Ga8Al2N4As5P (Pm)

Ga8Al2N4As5P was derived from Ga4AlN2P3 (R3m; itself made from GaP by substitution) by replacing 83.3% of the P by As in an ordered pattern.

The geometry is from r2SCAN (VASP, 520 eV cutoff) under symmetry constraints. Values from PBEsol (VASP) and the machine-learned potential SevenNet-l3i5 follow a separate relaxation.

Computing times, on virtual CPUs of a shared AMD EPYC server
Method | k-points | One run
r2SCAN (VASP) | 9×5×2 | 3.5 min on 16 CPUs
PBEsol (VASP) | 9×5×2 | 3.2 min on 8 CPUs
HSE06 (VASP) | 10×6×2 | 2.8 h on 16 CPUs
SevenNet-l3i5 | n/a | 1.1 s on 1 CPU
One run is the wall time to compute the 20-atom cell from scratch, at fixed geometry with those k-points, plus any analysis of its bands, orbitals and charges, which differs between methods. HSE06 (VASP) takes its exact exchange from every second k-point along each axis.

The formation energy's elemental references include orthorhombic P. The density of states is a broadened average over interpolated bands, and can be 20% or more from the value at the Fermi level itself.

The crystal is monoclinic (Pm). Its primitive cell in extended XYZ format, in Å:
20
Lattice="3.6764 0 0 0 -6.3802 0.0009 0 2.1289 -15.0884" pbc="T T T"
N 1.838 1.067 -9.897
N 0 -2.14 -9.883
N 1.838 -5.309 -0.746
N 0 -2.127 -0.723
Al 1.838 -5.306 -2.621
Al 0 -2.128 -2.593
As 0 -4.254 -12.86
As 1.838 -1.067 -12.841
As 0 0.005 -6.967
As 0 -4.239 -3.648
As 1.838 -1.063 -3.623
P 1.838 -3.189 -6.968
Ga 0 0.009 -0.197
Ga 1.838 -3.188 -0.184
Ga 1.838 1.065 -11.844
Ga 0 -2.138 -11.832
Ga 0 -0.005 -9.382
Ga 1.838 -3.195 -9.338
Ga 0 -4.204 -6.061
Ga 1.838 -1.111 -6.032

At 0 K, SevenNet-l3i5 finds no imaginary vibration at the zone centre. Its r2SCAN energy of mixing from Ga4AlN2P3 and Ga4AlN2As3 in the R3m structure is +4 meV/atom.

Formation energy (eV/atom): r2SCAN gives −0.282, PBEsol gives −0.187, SevenNet-l3i5 gives −0.188
Volume per atom (Å³): r2SCAN gives 17.70, PBEsol gives 17.62, SevenNet-l3i5 gives 18.21
Bulk modulus (GPa): SevenNet-l3i5 gives 83
Density of states within 0.4 eV of E_F (states/eV per atom): r2SCAN gives 0.08, PBEsol gives 0.11

It has no band gap in r2SCAN. It has none in HSE06 either.